Relaxed structures: Zr3TiTe8

In Zr3TiTe8, a fraction x of the Zr atoms was replaced by Sn. Every composition used one cell of 12 atoms with 3 of these sites, and the atoms and the lattice relaxed.

Zr3TiTe8 (R-3m), relaxed in rev-vdW-DF2 (VASP):
{"group": "R-3m", "cell": {"a": 7.751, "c": 20.878}, "sites": [["Te", "6c", 0, 0, 0.2549], ["Te", "18h", 0.0102, 0.5051, 0.2524], ["Ti", "3b", 0, 0, 0.5], ["Zr", "9d", 0, 0.5, 0.5]]}

Zr2SnTiTe8 (C2/m), relaxed in rev-vdW-DF2 (VASP):
{"group": "C2/m", "cell": {"a": 13.842, "b": 8.033, "c": 8.181, "beta": 124.92}, "sites": [["Sn", "2c", 0, 0, 0.5], ["Te", "4i", 0.2351, 0.5, 0.2315], ["Te", "4i", 0.2493, 0, 0.2408], ["Te", "8j", 0.0052, 0.267, 0.7572], ["Ti", "2d", 0, 0.5, 0.5], ["Zr", "4f", 0.25, 0.25, 0.5]]}

ZrSn2TiTe8 (C2/m), relaxed in rev-vdW-DF2 (VASP):
{"group": "C2/m", "cell": {"a": 14.036, "b": 7.885, "c": 7.917, "beta": 121.52}, "sites": [["Sn", "4e", 0.25, 0.25, 0], ["Te", "4i", 0.2319, 0.5, 0.6998], ["Te", "4i", 0.242, 0, 0.706], ["Te", "8j", 0.0052, 0.2585, 0.246], ["Ti", "2d", 0, 0.5, 0.5], ["Zr", "2c", 0, 0, 0.5]]}

Sn3TiTe8 (R-3m), relaxed in r2SCAN+D3(BJ) (VASP):
{"group": "R-3m", "cell": {"a": 8.25, "c": 18.987}, "sites": [["Sn", "9d", 0, 0.5, 0.5], ["Te", "6c", 0, 0, 0.2588], ["Te", "18h", 0.0205, 0.5102, 0.2546], ["Ti", "3b", 0, 0, 0.5]]}

Sn3TiTe8 (R-3m), relaxed in rev-vdW-DF2 (VASP):
{"group": "R-3m", "cell": {"a": 8.278, "c": 18.851}, "sites": [["Sn", "9d", 0, 0.5, 0.5], ["Te", "6c", 0, 0, 0.2634], ["Te", "18h", 0.0264, 0.5132, 0.2573], ["Ti", "3b", 0, 0, 0.5]]}
